Crystal record: Y2FeIrGa4 (Amm2)

The starting structure is a calculated one from the Open Quantum Materials Database.

Structure relaxed by r2SCAN in our DFT code. Also run on that structure: the hybrid HSE06 (our DFT code). Relaxed separately: PBEsol (our DFT code).

Computing times, on virtual CPUs of a shared AMD EPYC server
Method | k-points | One run
r2SCAN (our DFT code) | 6×10×10 | 76 s on 6 CPUs
r2SCAN (VASP) | 6×10×10 | not given
PBEsol (our DFT code) | 6×10×10 | 1.7 min on 2 CPUs
r2SCAN+rVV10 (our DFT code) | 6×10×10 | 2.3 min on 2 CPUs
HSE06 (our DFT code) | 6×10×10 | 2.3 min on 16 CPUs
HISS (our DFT code) | 6×10×10 | 2.4 min on 16 CPUs
PBEsol+DMFT (w2dynamics) | 8×8×6 | not given
One run is the wall time to compute the 8-atom cell from scratch, at fixed geometry with those k-points, plus any analysis of its bands, orbitals and charges, which differs between methods. DMFT's k-points and times are for primitive cells, which can have fewer atoms, and one run covers its bands and all the iterations of its loop.

r2SCAN tends to overstate a metal's moments. HSE06 tends to make a metal's bands too wide and its moments too large, so a GGA is often nearer to measurement. The density of states is a broadened average over interpolated bands, and can be 20% or more from the value at the Fermi level itself. Bulk Y2FeIrGa4 was computed with parallel spins. At its relaxed geometry under PBEsol, the lower of two antiparallel starts ends about 25 meV per magnetic atom lower, so the moment, gap and stability given are not the ground state's. That test may not hold for r2SCAN, which finds much larger moments.

The crystal is orthorhombic, Amm2 (No. 38), with a = 6.647 Å, b = 4.230 Å, c = 10.268 Å. Its sites are Fe 2a (0, 0, 0.2824); Ga 4c (0.192, 0, 0.7110), 4c (0.302, 0, 0.4398); Y 2a (0, 0, 0.9956), 2b (1/2, 0, 0.1549); Ir 2b (1/2, 0, 0.8712).

At 0 K, PBEsol finds no imaginary vibration at the zone centre, though the machine-learned potential PET-OMat-S finds it unstable, with imaginary vibration in a supercell of 64 atoms (down to 27i cm⁻¹).

Property | r2SCAN | HSE06 | PBEsol
Formation energy (eV/atom) | −0.630 | n/a | −0.600
Spin moment per atom (μB) | 0.34 | 0.35 | 0.25
Volume per atom (Å³) | 18.04 | n/a | 17.44
Bulk modulus (GPa) | n/a | n/a | 107
Density of states at E_F (states/eV per atom) | 0.51 | 0.36 | 0.78

It has no band gap in r2SCAN. It has none in HSE06 or HISS either. Dynamical mean-field theory (PBEsol+DMFT in w2dynamics; U = 6.6 eV and J = 0.82 eV on Fe d) describes the paramagnet at 600 K. Such results depend on U and J. The paramagnet is a metal whose quasiparticles are damped, so its mass enhancement is rough. It has a mass enhancement of 2.5 and unscreened d moments of up to 1.7 μB.